Relaxed structures: MgLi2Sn

In MgLi2Sn, every Mg atom was replaced by Mn, Cu or Pb. Each began in the structure of MgLi2Sn, and the atoms and the lattice relaxed within its symmetry.

CuLi2Sn (Fm-3m), unstable to distortion according to a learned potential, relaxed in PBE (GPAW):
{"group": "Fm-3m", "cell": {"a": 6.322}, "sites": [["Cu", "4b", 0, 0, 0.5], ["Li", "8c", 0.25, 0.25, 0.25], ["Sn", "4a", 0, 0, 0]]}

PbLi2Sn (Fm-3m), relaxed in PBE (GPAW):
{"group": "Fm-3m", "cell": {"a": 7.021}, "sites": [["Li", "8c", 0.25, 0.25, 0.25], ["Pb", "4b", 0, 0, 0.5], ["Sn", "4a", 0, 0, 0]]}
